Relaxed structures from a DFT study of Li on W's site in WSe2 (P63/mmc)

They can include metastable forms and reference structures, such as a clean host or a free molecule. Learned potentials proposed many of the starting structures, and made any amorphous part.

A periodic cell (LiSe76W37, charge -1), relaxed in r2SCAN+rVV10:
114
Lattice="-11.5501 -8.5737 0 -13.2001 5.7158 0 -6.6001 0 -13.1509" pbc="T T T"
Se -16.5 -1.824 -11.552
Se -16.403 -7.677 -11.523
Se -24.728 -4.782 -11.532
Se -21.428 -4.778 -11.517
Se -14.937 -4.811 -11.467
Se -18.151 -4.64 -11.523
Se -26.33 -1.943 -11.549
Se -23.08 -1.915 -11.523
Se -19.807 -1.854 -11.528
Se -13.228 -1.934 -11.529
Se -9.939 -1.934 -11.524
Se -24.785 0.936 -11.529
Se -11.583 0.928 -11.529
Se -8.283 0.93 -11.503
Se -21.473 0.969 -11.532
Se -18.168 0.985 -11.526
Se -14.85 0.955 -11.532
Se -19.809 3.83 -11.521
Se -16.469 3.787 -11.527
W -14.776 -6.807 -9.86
Li -18.09 -6.626 -9.866
W -26.361 -3.825 -9.861
W -23.086 -3.832 -9.862
W -13.231 -3.833 -9.861
W -19.834 -3.743 -9.861
W -16.581 -3.67 -9.86
W -24.732 -0.966 -9.861
W -11.587 -0.977 -9.862
W -8.296 -0.966 -9.863
W -21.452 -0.923 -9.862
W -18.145 -0.911 -9.861
W -14.852 -0.94 -9.861
W -23.136 1.881 -9.862
W -19.828 1.928 -9.862
W -16.492 1.899 -9.861
W -13.211 1.898 -9.861
W -9.93 1.862 -9.863
W -18.124 4.702 -9.861
Se -14.936 -4.811 -8.253
Se -16.401 -7.677 -8.198
Se -21.428 -4.779 -8.207
Se -11.584 -4.78 -8.193
Se -18.15 -4.638 -8.197
Se -26.329 -1.943 -8.173
Se -23.08 -1.916 -8.2
Se -19.808 -1.854 -8.194
Se -13.227 -1.934 -8.193
Se -9.937 -1.933 -8.2
Se -16.5 -1.822 -8.169
Se -11.581 0.929 -8.194
Se -8.276 0.935 -8.23
Se -21.473 0.969 -8.191
Se -18.169 0.986 -8.196
Se -14.85 0.956 -8.19
Se -19.81 3.831 -8.203
Se -16.469 3.788 -8.196
Se -13.178 3.792 -8.19
Se -18.147 -6.668 -4.958
Se -14.847 -6.669 -4.953
Se -19.801 -3.809 -4.954
Se -16.498 -3.81 -4.955
Se -13.2 -3.813 -4.951
Se -18.151 -0.952 -4.95
Se -14.849 -0.952 -4.95
Se -11.549 -0.953 -4.952
Se -8.249 -0.952 -4.955
Se -4.949 -0.953 -4.952
Se -9.899 1.906 -4.956
Se -11.548 -6.668 -4.945
Se -23.099 -3.809 -4.949
Se -9.901 -3.811 -4.949
Se -21.451 -0.953 -4.948
Se -19.801 1.906 -4.95
Se -16.501 1.907 -4.949
Se -13.199 1.907 -4.95
Se -14.85 4.765 -4.948
W -13.2 -7.62 -3.282
W -21.45 -4.763 -3.287
W -18.149 -4.762 -3.292
W -14.85 -4.764 -3.287
W -11.55 -4.762 -3.282
W -8.251 -4.763 -3.285
W -23.098 -1.905 -3.281
W -19.801 -1.905 -3.286
W -16.499 -1.906 -3.288
W -13.199 -1.907 -3.287
W -9.898 -1.905 -3.287
W -6.6 -1.904 -3.286
W -18.151 0.953 -3.286
W -14.85 0.954 -3.286
W -11.548 0.954 -3.288
W -8.249 0.954 -3.292
W -4.947 0.953 -3.29
W -16.5 3.812 -3.285
W -13.199 3.812 -3.285
Se -14.85 -6.669 -1.619
Se -11.549 -6.667 -1.614
Se -23.099 -3.811 -1.619
Se -19.799 -3.812 -1.624
Se -16.5 -3.812 -1.624
Se -13.201 -3.81 -1.619
Se -9.9 -3.808 -1.618
Se -6.602 -3.811 -1.621
Se -21.448 -0.953 -1.617
Se -18.149 -0.953 -1.623
Se -14.849 -0.953 -1.623
Se -11.549 -0.952 -1.624
Se -4.95 -0.95 -1.622
Se -8.249 -0.95 -1.625
Se -16.5 1.906 -1.622
Se -13.199 1.906 -1.622
Se -9.898 1.905 -1.625
Se -6.599 1.906 -1.628
Se -14.85 4.764 -1.618

A periodic cell (LiSe76W37, charge +1), relaxed in r2SCAN+rVV10:
114
Lattice="-11.5501 -8.5737 0 -13.2001 5.7158 0 -6.6001 0 -13.1509" pbc="T T T"
Se -16.462 3.791 -11.551
Se -16.4 -7.649 -11.539
Se -24.719 -4.765 -11.536
Se -21.407 -4.79 -11.492
Se -14.894 -4.781 -11.5
Se -18.177 -4.673 -11.518
Se -9.958 -1.96 -11.54
Se -26.327 -1.932 -11.545
Se -23.077 -1.909 -11.524
Se -16.506 -1.86 -11.544
Se -13.216 -1.93 -11.536
Se -19.812 -1.833 -11.539
Se -24.764 0.931 -11.525
Se -11.585 0.927 -11.547
Se -8.323 0.879 -11.526
Se -21.461 0.97 -11.526
Se -18.165 0.98 -11.536
Se -14.85 0.954 -11.544
Se -19.799 3.855 -11.506
W -14.781 -6.744 -9.891
Li -18.126 -6.645 -9.866
W -26.374 -3.827 -9.868
W -23.077 -3.816 -9.859
W -13.217 -3.831 -9.862
W -19.774 -3.711 -9.874
W -24.728 -0.965 -9.854
W -11.579 -0.968 -9.866
W -8.346 -0.981 -9.891
W -21.454 -0.927 -9.852
W -18.152 -0.917 -9.864
W -14.848 -0.942 -9.873
W -23.122 1.884 -9.853
W -19.811 1.928 -9.864
W -16.496 1.902 -9.874
W -13.207 1.903 -9.874
W -16.526 -3.715 -9.841
W -9.974 1.836 -9.835
W -18.063 4.737 -9.847
Se -16.441 -7.686 -8.207
Se -21.405 -4.78 -8.219
Se -14.889 -4.798 -8.229
Se -11.57 -4.78 -8.186
Se -18.127 -4.658 -8.19
Se -26.359 -1.935 -8.185
Se -23.08 -1.914 -8.185
Se -13.222 -1.924 -8.2
Se -9.942 -1.929 -8.188
Se -19.797 -1.847 -8.179
Se -16.49 -1.834 -8.185
Se -11.621 0.924 -8.182
Se -8.35 0.927 -8.2
Se -21.452 0.975 -8.185
Se -18.157 0.985 -8.199
Se -14.85 0.956 -8.206
Se -16.449 3.771 -8.186
Se -13.176 3.8 -8.199
Se -19.81 3.86 -8.229
Se -18.149 -6.668 -4.955
Se -14.848 -6.67 -4.951
Se -23.098 -3.81 -4.95
Se -19.799 -3.81 -4.951
Se -16.497 -3.81 -4.953
Se -13.2 -3.812 -4.95
Se -9.901 -3.81 -4.95
Se -21.45 -0.952 -4.951
Se -18.148 -0.952 -4.95
Se -8.25 -0.952 -4.953
Se -4.948 -0.953 -4.953
Se -19.799 1.909 -4.951
Se -16.5 1.906 -4.95
Se -9.901 1.906 -4.952
Se -11.549 -6.668 -4.948
Se -14.849 -0.952 -4.95
Se -11.55 -0.951 -4.949
Se -13.2 1.907 -4.948
Se -14.85 4.764 -4.948
W -13.199 -7.62 -3.285
W -21.45 -4.762 -3.287
W -18.146 -4.763 -3.29
W -14.848 -4.763 -3.288
W -11.55 -4.762 -3.285
W -8.248 -4.762 -3.289
W -23.097 -1.904 -3.286
W -19.798 -1.903 -3.289
W -16.498 -1.905 -3.287
W -13.2 -1.905 -3.288
W -9.898 -1.904 -3.289
W -6.599 -1.903 -3.288
W -18.149 0.954 -3.288
W -14.849 0.954 -3.287
W -11.549 0.955 -3.286
W -8.249 0.953 -3.29
W -4.948 0.953 -3.29
W -16.499 3.812 -3.287
W -13.198 3.813 -3.287
Se -14.85 -6.669 -1.624
Se -11.548 -6.668 -1.621
Se -23.098 -3.809 -1.623
Se -19.798 -3.81 -1.627
Se -16.497 -3.812 -1.625
Se -13.2 -3.81 -1.622
Se -9.899 -3.81 -1.624
Se -6.602 -3.811 -1.626
Se -21.447 -0.951 -1.623
Se -18.149 -0.953 -1.626
Se -14.849 -0.953 -1.625
Se -11.55 -0.952 -1.626
Se -8.25 -0.951 -1.626
Se -4.949 -0.951 -1.626
Se -16.5 1.906 -1.625
Se -13.2 1.909 -1.624
Se -9.899 1.906 -1.626
Se -6.599 1.905 -1.627
Se -14.851 4.763 -1.621

A periodic cell (LiSe76W37, charge -2, atomic moments summing to 0.9 μB), relaxed in r2SCAN+rVV10:
114
Lattice="-11.5501 -8.5737 0 -13.2001 5.7158 0 -6.6001 0 -13.1509" pbc="T T T"
Se -16.415 -7.668 -11.524
Se -24.727 -4.768 -11.529
Se -21.43 -4.772 -11.513
Se -14.913 -4.785 -11.491
Se -18.161 -4.671 -11.506
Se -26.351 -1.929 -11.54
Se -23.085 -1.902 -11.527
Se -13.238 -1.919 -11.529
Se -9.965 -1.933 -11.541
Se -19.813 -1.845 -11.529
Se -16.511 -1.835 -11.546
Se -24.785 0.942 -11.527
Se -11.595 0.936 -11.532
Se -8.316 0.917 -11.502
Se -21.471 0.985 -11.53
Se -18.171 0.995 -11.527
Se -14.856 0.961 -11.533
Se -16.46 3.788 -11.542
Se -19.814 3.869 -11.496
Li -18.121 -6.652 -9.856
W -14.782 -6.733 -9.863
W -26.375 -3.825 -9.863
W -23.083 -3.811 -9.863
W -13.234 -3.819 -9.863
W -19.816 -3.735 -9.862
W -16.548 -3.693 -9.863
W -24.734 -0.96 -9.863
W -11.594 -0.971 -9.863
W -8.361 -0.971 -9.863
W -21.459 -0.911 -9.863
W -18.155 -0.904 -9.863
W -14.864 -0.929 -9.863
W -23.142 1.897 -9.863
W -19.824 1.94 -9.863
W -16.495 1.908 -9.863
W -13.217 1.903 -9.863
W -9.963 1.881 -9.862
W -18.067 4.73 -9.864
Se -16.414 -7.668 -8.204
Se -21.43 -4.771 -8.212
Se -14.912 -4.786 -8.234
Se -11.585 -4.774 -8.199
Se -18.16 -4.669 -8.217
Se -26.351 -1.929 -8.187
Se -23.085 -1.902 -8.198
Se -13.237 -1.919 -8.196
Se -9.964 -1.934 -8.185
Se -19.813 -1.845 -8.197
Se -16.511 -1.835 -8.179
Se -11.594 0.936 -8.194
Se -8.317 0.917 -8.221
Se -21.471 0.985 -8.196
Se -18.171 0.996 -8.199
Se -14.856 0.961 -8.193
Se -16.46 3.789 -8.184
Se -13.177 3.806 -8.197
Se -19.813 3.869 -8.23
Se -18.148 -6.668 -4.961
Se -14.848 -6.669 -4.955
Se -23.099 -3.809 -4.951
Se -19.8 -3.81 -4.956
Se -16.499 -3.812 -4.957
Se -13.2 -3.813 -4.95
Se -21.452 -0.953 -4.95
Se -18.15 -0.953 -4.953
Se -14.848 -0.953 -4.951
Se -11.55 -0.953 -4.951
Se -8.25 -0.952 -4.958
Se -4.949 -0.952 -4.956
Se -19.801 1.907 -4.952
Se -16.5 1.906 -4.951
Se -13.2 1.908 -4.951
Se -9.899 1.906 -4.957
Se -11.549 -6.668 -4.946
Se -9.901 -3.812 -4.949
Se -14.85 4.766 -4.949
W -13.201 -7.62 -3.283
W -21.45 -4.762 -3.287
W -18.149 -4.762 -3.293
W -14.85 -4.765 -3.287
W -11.55 -4.763 -3.281
W -8.25 -4.764 -3.287
W -23.098 -1.905 -3.281
W -19.801 -1.905 -3.288
W -16.499 -1.907 -3.289
W -13.2 -1.907 -3.286
W -9.898 -1.905 -3.288
W -6.6 -1.904 -3.289
W -18.15 0.953 -3.288
W -14.849 0.954 -3.287
W -11.549 0.954 -3.288
W -8.249 0.953 -3.294
W -4.947 0.953 -3.292
W -16.5 3.812 -3.287
W -13.199 3.813 -3.286
Se -14.851 -6.669 -1.619
Se -11.549 -6.668 -1.614
Se -23.099 -3.81 -1.617
Se -19.799 -3.811 -1.625
Se -16.5 -3.812 -1.624
Se -13.2 -3.811 -1.617
Se -9.899 -3.81 -1.618
Se -6.601 -3.81 -1.623
Se -21.449 -0.953 -1.617
Se -18.149 -0.953 -1.625
Se -14.85 -0.953 -1.624
Se -11.549 -0.952 -1.623
Se -8.249 -0.95 -1.626
Se -4.95 -0.95 -1.624
Se -16.5 1.906 -1.624
Se -13.199 1.908 -1.622
Se -9.897 1.905 -1.626
Se -6.599 1.906 -1.629
Se -14.85 4.765 -1.618

A periodic cell (LiSe76W37, atomic moments summing to 0.9 μB), relaxed in r2SCAN+rVV10:
114
Lattice="-11.5501 -8.5737 0 -13.2001 5.7158 0 -6.6001 0 -13.1509" pbc="T T T"
Se -16.414 -7.668 -11.529
Se -24.723 -4.775 -11.534
Se -21.41 -4.783 -11.502
Se -14.913 -4.796 -11.487
Se -18.159 -4.647 -11.524
Se -26.336 -1.935 -11.542
Se -23.079 -1.914 -11.526
Se -13.222 -1.932 -11.532
Se -9.943 -1.938 -11.531
Se -19.81 -1.838 -11.537
Se -16.5 -1.84 -11.546
Se -24.775 0.936 -11.53
Se -11.589 0.927 -11.538
Se -8.302 0.912 -11.517
Se -21.467 0.972 -11.53
Se -18.163 0.981 -11.529
Se -14.849 0.954 -11.535
Se -19.803 3.837 -11.512
Se -16.462 3.786 -11.536
W -14.789 -6.77 -9.869
Li -18.108 -6.625 -9.866
W -26.366 -3.826 -9.863
W -23.081 -3.825 -9.862
W -13.223 -3.832 -9.862
W -19.796 -3.713 -9.866
W -16.547 -3.696 -9.856
W -24.728 -0.963 -9.86
W -11.584 -0.973 -9.863
W -8.312 -0.977 -9.866
W -21.455 -0.923 -9.859
W -18.149 -0.916 -9.862
W -14.848 -0.942 -9.864
W -9.945 1.834 -9.859
W -23.13 1.884 -9.86
W -19.818 1.925 -9.862
W -16.491 1.899 -9.865
W -13.21 1.902 -9.865
W -18.095 4.717 -9.859
Se -16.423 -7.675 -8.203
Se -21.409 -4.782 -8.223
Se -14.911 -4.8 -8.237
Se -11.576 -4.78 -8.19
Se -18.147 -4.643 -8.193
Se -26.344 -1.935 -8.183
Se -23.08 -1.916 -8.195
Se -13.223 -1.931 -8.194
Se -9.942 -1.934 -8.193
Se -19.807 -1.842 -8.185
Se -16.496 -1.833 -8.177
Se -11.595 0.927 -8.189
Se -8.305 0.925 -8.211
Se -21.466 0.973 -8.19
Se -18.16 0.983 -8.196
Se -14.848 0.954 -8.194
Se -19.803 3.838 -8.212
Se -16.459 3.783 -8.191
Se -13.174 3.797 -8.193
Se -18.148 -6.668 -4.957
Se -14.847 -6.669 -4.952
Se -19.799 -3.809 -4.953
Se -16.498 -3.81 -4.954
Se -13.2 -3.813 -4.95
Se -11.549 -0.952 -4.951
Se -8.249 -0.952 -4.953
Se -4.949 -0.953 -4.952
Se -9.899 1.906 -4.954
Se -11.549 -6.668 -4.946
Se -23.098 -3.809 -4.95
Se -9.901 -3.811 -4.949
Se -21.45 -0.952 -4.949
Se -18.149 -0.952 -4.95
Se -14.849 -0.952 -4.95
Se -19.8 1.907 -4.95
Se -16.5 1.907 -4.949
Se -13.199 1.907 -4.95
Se -14.849 4.765 -4.949
W -13.199 -7.62 -3.283
W -21.449 -4.763 -3.287
W -18.148 -4.762 -3.291
W -14.849 -4.764 -3.287
W -11.55 -4.762 -3.284
W -8.25 -4.763 -3.286
W -23.098 -1.905 -3.283
W -19.8 -1.905 -3.287
W -16.498 -1.906 -3.287
W -13.199 -1.906 -3.288
W -9.898 -1.905 -3.288
W -6.599 -1.904 -3.286
W -18.15 0.954 -3.286
W -14.849 0.954 -3.287
W -11.548 0.954 -3.288
W -8.249 0.954 -3.291
W -4.948 0.953 -3.29
W -16.499 3.812 -3.286
W -13.199 3.812 -3.287
Se -14.85 -6.669 -1.621
Se -11.549 -6.667 -1.617
Se -23.098 -3.811 -1.621
Se -19.798 -3.811 -1.625
Se -16.498 -3.812 -1.624
Se -13.2 -3.81 -1.621
Se -9.899 -3.809 -1.621
Se -6.601 -3.811 -1.623
Se -21.448 -0.952 -1.62
Se -18.149 -0.953 -1.624
Se -14.849 -0.952 -1.624
Se -11.549 -0.952 -1.625
Se -8.249 -0.95 -1.625
Se -4.949 -0.951 -1.624
Se -16.5 1.906 -1.623
Se -13.199 1.907 -1.624
Se -9.898 1.905 -1.625
Se -6.598 1.906 -1.628
Se -14.849 4.764 -1.62

A periodic cell (LiSe76W37, charge -4, atomic moments summing to 0.8 μB), relaxed in r2SCAN+rVV10:
114
Lattice="-11.5501 -8.5737 0 -13.2001 5.7158 0 -6.6001 0 -13.1509" pbc="T T T"
Se -16.437 -7.644 -11.499
Se -24.71 -4.764 -11.524
Se -21.4 -4.774 -11.5
Se -14.882 -4.778 -11.5
Se -18.144 -4.67 -11.513
Se -26.349 -1.92 -11.537
Se -23.066 -1.9 -11.525
Se -13.22 -1.916 -11.523
Se -9.944 -1.924 -11.542
Se -19.794 -1.835 -11.54
Se -16.498 -1.844 -11.542
Se -24.763 0.944 -11.523
Se -11.583 0.935 -11.541
Se -8.309 0.921 -11.508
Se -21.451 0.992 -11.524
Se -18.148 1 -11.524
Se -14.843 0.965 -11.53
Se -16.448 3.804 -11.543
Se -19.794 3.87 -11.496
W -14.767 -6.704 -9.858
Li -18.145 -6.625 -9.861
W -26.361 -3.819 -9.86
W -23.063 -3.807 -9.861
W -13.217 -3.821 -9.86
W -19.788 -3.702 -9.863
W -16.496 -3.707 -9.862
W -24.72 -0.967 -9.861
W -11.574 -0.963 -9.861
W -8.332 -0.989 -9.861
W -21.435 -0.908 -9.861
W -18.143 -0.902 -9.861
W -14.858 -0.927 -9.86
W -23.127 1.911 -9.861
W -19.8 1.946 -9.86
W -16.473 1.924 -9.86
W -13.2 1.898 -9.86
W -9.968 1.867 -9.862
W -18.058 4.73 -9.858
Se -16.427 -7.649 -8.208
Se -21.399 -4.774 -8.224
Se -14.883 -4.776 -8.22
Se -11.562 -4.773 -8.198
Se -18.145 -4.676 -8.217
Se -26.346 -1.92 -8.183
Se -23.066 -1.901 -8.197
Se -13.22 -1.916 -8.198
Se -9.943 -1.924 -8.179
Se -19.794 -1.837 -8.184
Se -16.499 -1.846 -8.18
Se -11.582 0.935 -8.181
Se -8.305 0.924 -8.219
Se -21.451 0.991 -8.197
Se -18.148 0.999 -8.197
Se -14.843 0.964 -8.191
Se -16.446 3.802 -8.176
Se -13.159 3.81 -8.197
Se -19.796 3.869 -8.223
Se -18.148 -6.668 -4.964
Se -14.848 -6.669 -4.959
Se -23.1 -3.808 -4.951
Se -19.801 -3.81 -4.96
Se -16.499 -3.812 -4.961
Se -13.198 -3.813 -4.952
Se -18.152 -0.954 -4.954
Se -14.848 -0.954 -4.951
Se -11.549 -0.954 -4.953
Se -8.25 -0.952 -4.962
Se -4.948 -0.95 -4.961
Se -19.802 1.905 -4.954
Se -16.5 1.907 -4.952
Se -13.199 1.909 -4.951
Se -9.899 1.907 -4.961
Se -14.849 4.767 -4.951
Se -11.549 -6.668 -4.945
Se -9.901 -3.813 -4.949
Se -21.453 -0.953 -4.949
W -13.202 -7.62 -3.281
W -21.451 -4.762 -3.286
W -18.149 -4.762 -3.294
W -14.85 -4.764 -3.286
W -11.55 -4.762 -3.278
W -8.25 -4.764 -3.284
W -23.099 -1.905 -3.278
W -19.803 -1.906 -3.286
W -16.5 -1.909 -3.289
W -13.198 -1.908 -3.284
W -9.897 -1.906 -3.287
W -6.599 -1.903 -3.289
W -18.15 0.953 -3.286
W -14.849 0.954 -3.286
W -11.548 0.954 -3.288
W -8.25 0.953 -3.295
W -4.946 0.954 -3.292
W -16.5 3.814 -3.286
W -13.199 3.813 -3.284
Se -14.851 -6.669 -1.614
Se -11.551 -6.669 -1.608
Se -23.098 -3.809 -1.611
Se -19.798 -3.812 -1.62
Se -16.501 -3.813 -1.621
Se -13.2 -3.812 -1.611
Se -9.9 -3.809 -1.611
Se -6.6 -3.809 -1.619
Se -21.45 -0.954 -1.61
Se -18.15 -0.954 -1.621
Se -14.851 -0.954 -1.621
Se -11.548 -0.952 -1.619
Se -8.248 -0.95 -1.624
Se -4.95 -0.949 -1.621
Se -16.5 1.907 -1.621
Se -13.198 1.906 -1.618
Se -9.897 1.905 -1.623
Se -6.599 1.906 -1.627
Se -14.851 4.766 -1.612

A periodic cell (LiSe36W17, charge +1), relaxed in HSE06:
54
Lattice="9.9001 0 0 4.95 8.5737 0 0 0 13.1509" pbc="T T T"
Se 1.752 0.899 1.615
Se 5.024 0.948 1.623
Se 9.848 3.905 1.641
Se 4.981 6.668 1.636
Se 8.278 6.714 1.573
Se 11.526 6.664 1.606
Se 8.292 0.919 1.659
Se 3.252 3.79 1.665
Se 6.629 3.791 1.674
W 13.166 7.616 3.226
W 3.334 1.825 3.253
Li 10.007 1.984 3.282
W 4.941 4.75 3.287
W 11.502 4.838 3.314
W 8.243 4.878 3.276
W 6.689 7.554 3.302
W 9.912 7.631 3.287
W 6.587 1.869 3.35
Se 1.684 0.864 4.925
Se 8.245 0.993 4.92
Se 3.254 3.779 4.903
Se 6.624 3.833 4.939
Se 4.946 6.689 4.904
Se 4.925 0.939 4.963
Se 9.909 3.939 4.96
Se 8.3 6.678 5.002
Se 11.58 6.736 4.954
Se 3.311 1.909 8.215
Se 6.612 1.906 8.21
Se 9.911 1.91 8.214
Se 4.957 4.768 8.216
Se 8.262 4.768 8.213
Se 11.559 4.768 8.212
Se 6.609 7.625 8.215
Se 9.911 7.627 8.218
Se 13.212 7.628 8.215
W 1.666 0.964 9.863
W 4.968 0.966 9.863
W 8.267 0.963 9.863
W 3.313 3.819 9.864
W 6.617 3.819 9.859
W 9.916 3.822 9.862
W 4.964 6.681 9.867
W 8.264 6.678 9.863
W 11.569 6.679 9.863
Se 3.309 1.909 11.515
Se 6.613 1.912 11.511
Se 9.91 1.912 11.512
Se 4.959 4.766 11.51
Se 8.258 4.768 11.511
Se 11.559 4.77 11.512
Se 6.611 7.628 11.511
Se 9.911 7.627 11.508
Se 13.208 7.63 11.516

A periodic cell (LiSe36W17, net moment 1 μB), relaxed in HSE06:
54
Lattice="9.9001 0 0 4.95 8.5737 0 0 0 13.1509" pbc="T T T"
Se 1.73 0.886 1.606
Se 4.997 0.94 1.611
Se 8.261 0.919 1.628
Se 9.854 3.919 1.628
Se 4.958 6.655 1.63
Se 8.265 6.706 1.559
Se 11.531 6.682 1.602
Se 3.232 3.777 1.659
Se 6.622 3.788 1.658
W 3.319 1.802 3.249
W 13.166 7.609 3.245
W 6.585 1.851 3.308
Li 9.971 1.966 3.267
W 4.928 4.735 3.274
W 11.481 4.842 3.291
W 8.232 4.884 3.267
W 6.662 7.535 3.282
W 9.896 7.624 3.274
Se 1.691 0.866 4.918
Se 4.936 0.935 4.941
Se 8.238 0.964 4.913
Se 3.235 3.765 4.883
Se 6.619 3.811 4.911
Se 9.89 3.935 4.941
Se 4.94 6.667 4.903
Se 11.56 6.72 4.941
Se 8.278 6.683 4.989
Se 3.298 1.902 8.198
Se 6.599 1.9 8.195
Se 9.899 1.903 8.197
Se 4.945 4.759 8.2
Se 8.249 4.76 8.198
Se 11.547 4.76 8.196
Se 6.597 7.619 8.199
Se 9.899 7.62 8.202
Se 13.199 7.62 8.198
W 1.654 0.955 9.849
W 4.954 0.959 9.849
W 8.255 0.956 9.849
W 3.301 3.811 9.849
W 6.604 3.811 9.847
W 9.904 3.814 9.848
W 4.952 6.671 9.85
W 8.252 6.67 9.848
W 11.557 6.67 9.848
Se 3.297 1.901 11.502
Se 6.6 1.902 11.499
Se 9.899 1.904 11.5
Se 4.947 4.758 11.498
Se 8.247 4.76 11.498
Se 11.547 4.761 11.499
Se 6.597 7.619 11.499
Se 9.9 7.619 11.495
Se 13.198 7.62 11.501

A periodic cell (LiSe36W17, charge -1), relaxed in HSE06 with forces of up to 0.11 eV/Å left:
54
Lattice="9.9001 0 0 4.95 8.5737 0 0 0 13.1509" pbc="T T T"
Se 1.733 0.864 1.622
Se 4.978 0.938 1.602
Se 8.261 0.955 1.648
Se 6.598 3.803 1.641
Se 9.87 3.935 1.623
Se 4.943 6.659 1.637
Se 8.277 6.686 1.557
Se 11.55 6.706 1.601
Se 3.213 3.761 1.677
W 3.341 1.781 3.277
W 6.575 1.881 3.273
Li 9.991 1.964 3.268
W 4.919 4.739 3.275
W 8.187 4.881 3.277
W 11.464 4.863 3.276
W 6.664 7.502 3.273
W 9.902 7.624 3.275
W 13.177 7.602 3.272
Se 1.735 0.864 4.928
Se 4.983 0.937 4.949
Se 8.274 0.959 4.885
Se 3.215 3.762 4.876
Se 6.598 3.802 4.909
Se 9.87 3.938 4.933
Se 4.943 6.661 4.911
Se 11.553 6.707 4.947
Se 8.275 6.687 4.993
Se 3.298 1.902 8.193
Se 6.6 1.902 8.194
Se 9.9 1.904 8.194
Se 4.944 4.759 8.197
Se 8.247 4.76 8.195
Se 11.547 4.761 8.193
Se 6.597 7.619 8.196
Se 9.9 7.621 8.199
Se 13.198 7.622 8.193
W 1.654 0.954 9.848
W 4.953 0.959 9.848
W 8.254 0.955 9.848
W 3.299 3.81 9.847
W 6.603 3.811 9.848
W 9.903 3.815 9.847
W 4.951 6.671 9.847
W 8.25 6.669 9.847
W 11.557 6.669 9.847
Se 3.297 1.901 11.503
Se 6.601 1.901 11.502
Se 9.899 1.904 11.501
Se 4.945 4.758 11.497
Se 8.248 4.76 11.498
Se 11.547 4.761 11.501
Se 6.597 7.619 11.5
Se 9.901 7.619 11.496
Se 13.198 7.621 11.501

A periodic cell (LiSe36W17, charge -3, net moment 2 μB), relaxed in HSE06:
54
Lattice="9.9001 0 0 4.95 8.5737 0 0 0 13.1509" pbc="T T T"
Se 1.701 0.911 1.637
Se 4.97 0.937 1.579
Se 9.892 3.89 1.632
Se 8.274 6.687 1.605
Se 11.545 6.706 1.586
Se 8.239 0.95 1.66
Se 3.246 3.779 1.681
Se 6.611 3.808 1.652
Se 4.952 6.676 1.653
W 3.378 1.812 3.286
W 6.532 1.875 3.281
Li 9.949 1.947 3.29
W 4.937 4.753 3.284
W 8.238 4.842 3.284
W 11.507 4.876 3.282
W 6.654 7.568 3.284
W 9.916 7.637 3.284
W 13.149 7.576 3.288
Se 1.705 0.911 4.931
Se 8.239 0.943 4.912
Se 3.244 3.782 4.887
Se 6.612 3.807 4.912
Se 9.89 3.887 4.936
Se 4.953 6.674 4.92
Se 4.975 0.935 4.989
Se 8.274 6.686 4.963
Se 11.543 6.7 4.982
Se 3.297 1.903 8.199
Se 6.603 1.9 8.198
Se 9.9 1.906 8.202
Se 4.948 4.763 8.206
Se 8.25 4.761 8.199
Se 11.545 4.76 8.197
Se 6.597 7.622 8.2
Se 9.899 7.623 8.208
Se 13.198 7.627 8.195
W 1.656 0.953 9.858
W 4.953 0.964 9.861
W 8.252 0.955 9.859
W 3.299 3.81 9.859
W 6.605 3.808 9.859
W 9.902 3.818 9.861
W 4.95 6.676 9.86
W 8.246 6.668 9.86
W 11.56 6.668 9.858
Se 3.295 1.901 11.523
Se 6.604 1.899 11.524
Se 9.9 1.904 11.517
Se 4.949 4.761 11.514
Se 8.248 4.76 11.519
Se 11.548 4.761 11.52
Se 6.598 7.623 11.521
Se 9.901 7.618 11.511
Se 13.198 7.625 11.521

A periodic cell (LiSe36W17, charge -4, net moment 1 μB), relaxed in HSE06:
54
Lattice="9.9001 0 0 4.95 8.5737 0 0 0 13.1509" pbc="T T T"
Se 4.965 0.937 1.605
Se 6.615 3.817 1.645
Se 9.905 3.86 1.634
Se 8.291 6.669 1.605
Se 11.544 6.669 1.591
Se 1.703 0.926 1.663
Se 8.225 0.932 1.657
Se 3.293 3.804 1.659
Se 4.97 6.71 1.679
W 3.38 1.876 3.292
W 6.538 1.897 3.281
Li 9.926 1.947 3.285
W 4.957 4.769 3.288
W 8.244 4.823 3.282
W 11.554 4.835 3.286
W 6.717 7.587 3.294
W 9.917 7.601 3.287
W 13.114 7.574 3.29
Se 1.723 0.915 4.939
Se 8.237 0.932 4.905
Se 3.292 3.808 4.918
Se 6.621 3.813 4.92
Se 9.904 3.844 4.925
Se 4.967 6.705 4.907
Se 4.975 0.935 4.97
Se 8.296 6.659 4.971
Se 11.543 6.664 4.984
Se 3.297 1.904 8.195
Se 6.603 1.901 8.195
Se 9.901 1.907 8.201
Se 4.949 4.765 8.201
Se 8.25 4.761 8.196
Se 11.547 4.76 8.194
Se 6.598 7.619 8.195
Se 9.901 7.624 8.207
Se 13.198 7.627 8.193
W 1.66 0.95 9.856
W 4.953 0.968 9.86
W 8.251 0.954 9.857
W 3.298 3.812 9.858
W 6.606 3.808 9.857
W 9.903 3.822 9.86
W 4.951 6.678 9.858
W 8.245 6.667 9.857
W 11.562 6.665 9.858
Se 3.295 1.903 11.521
Se 6.605 1.9 11.523
Se 9.902 1.904 11.514
Se 4.951 4.763 11.514
Se 8.246 4.761 11.519
Se 11.548 4.76 11.521
Se 6.599 7.622 11.52
Se 9.901 7.62 11.509
Se 13.198 7.626 11.521
